Relaxed structures: MgTiIrRh

In MgTiIrRh, every Ti atom was replaced by Sc, Zr or Hf. Each began in the structure of MgTiIrRh, and the atoms and the lattice relaxed within its symmetry.

MgTiIrRh (F-43m), relaxed in LDA (VASP):
{"group": "F-43m", "cell": {"a": 6.079}, "sites": [["Ir", "4d", 0.25, 0.25, 0.75], ["Mg", "4a", 0, 0, 0], ["Rh", "4c", 0.25, 0.25, 0.25], ["Ti", "4b", 0, 0, 0.5]]}

MgTiIrRh (F-43m), relaxed in BEEF-vdW (VASP):
{"group": "F-43m", "cell": {"a": 6.21}, "sites": [["Ir", "4d", 0.25, 0.25, 0.75], ["Mg", "4a", 0, 0, 0], ["Rh", "4c", 0.25, 0.25, 0.25], ["Ti", "4b", 0, 0, 0.5]]}

MgScIrRh (F-43m), relaxed in HSE06 (our DFT code):
{"group": "F-43m", "cell": {"a": 6.294}, "sites": [["Ir", "4d", 0.25, 0.25, 0.75], ["Mg", "4a", 0, 0, 0], ["Rh", "4c", 0.25, 0.25, 0.25], ["Sc", "4b", 0, 0, 0.5]]}

MgZrIrRh (F-43m), relaxed in PBEsol (our DFT code):
{"group": "F-43m", "cell": {"a": 6.342}, "sites": [["Ir", "4d", 0.25, 0.25, 0.75], ["Mg", "4a", 0, 0, 0], ["Rh", "4c", 0.25, 0.25, 0.25], ["Zr", "4b", 0, 0, 0.5]]}

MgZrIrRh (F-43m), relaxed in HSE06 (our DFT code):
{"group": "F-43m", "cell": {"a": 6.353}, "sites": [["Ir", "4d", 0.25, 0.25, 0.75], ["Mg", "4a", 0, 0, 0], ["Rh", "4c", 0.25, 0.25, 0.25], ["Zr", "4b", 0, 0, 0.5]]}

MgHfIrRh (F-43m), relaxed in PBEsol (our DFT code):
{"group": "F-43m", "cell": {"a": 6.312}, "sites": [["Hf", "4b", 0, 0, 0.5], ["Ir", "4d", 0.25, 0.25, 0.75], ["Mg", "4a", 0, 0, 0], ["Rh", "4c", 0.25, 0.25, 0.25]]}

MgHfIrRh (F-43m), relaxed in LDA (VASP):
{"group": "F-43m", "cell": {"a": 6.262}, "sites": [["Hf", "4b", 0, 0, 0.5], ["Ir", "4d", 0.25, 0.25, 0.75], ["Mg", "4a", 0, 0, 0], ["Rh", "4c", 0.25, 0.25, 0.25]]}

MgHfIrRh (F-43m), relaxed in BEEF-vdW (VASP):
{"group": "F-43m", "cell": {"a": 6.398}, "sites": [["Hf", "4b", 0, 0, 0.5], ["Ir", "4d", 0.25, 0.25, 0.75], ["Mg", "4a", 0, 0, 0], ["Rh", "4c", 0.25, 0.25, 0.25]]}

MgHfIrRh (F-43m), relaxed in HISS (our DFT code):
{"group": "F-43m", "cell": {"a": 6.31}, "sites": [["Hf", "4b", 0, 0, 0.5], ["Ir", "4d", 0.25, 0.25, 0.75], ["Mg", "4a", 0, 0, 0], ["Rh", "4c", 0.25, 0.25, 0.25]]}

MgHfIrRh (F-43m), relaxed in HSE06 (our DFT code):
{"group": "F-43m", "cell": {"a": 6.33}, "sites": [["Hf", "4b", 0, 0, 0.5], ["Ir", "4d", 0.25, 0.25, 0.75], ["Mg", "4a", 0, 0, 0], ["Rh", "4c", 0.25, 0.25, 0.25]]}

MgZrIrRh (F-43m), held on the lattice of MgTiIrRh, relaxed in r2SCAN (our DFT code):
{"group": "F-43m", "cell": {"a": 6.149}, "sites": [["Ir", "4d", 0.25, 0.25, 0.75], ["Mg", "4a", 0, 0, 0], ["Rh", "4c", 0.25, 0.25, 0.25], ["Zr", "4b", 0, 0, 0.5]]}

MgZrIrRh (F-43m), held on the lattice of MgTiIrRh, relaxed in PBEsol (our DFT code):
{"group": "F-43m", "cell": {"a": 6.122}, "sites": [["Ir", "4d", 0.25, 0.25, 0.75], ["Mg", "4a", 0, 0, 0], ["Rh", "4c", 0.25, 0.25, 0.25], ["Zr", "4b", 0, 0, 0.5]]}

MgZrIrRh (F-43m), held on the lattice of MgTiIrRh, relaxed in HSE06 (our DFT code):
{"group": "F-43m", "cell": {"a": 6.124}, "sites": [["Ir", "4d", 0.25, 0.25, 0.75], ["Mg", "4a", 0, 0, 0], ["Rh", "4c", 0.25, 0.25, 0.25], ["Zr", "4b", 0, 0, 0.5]]}
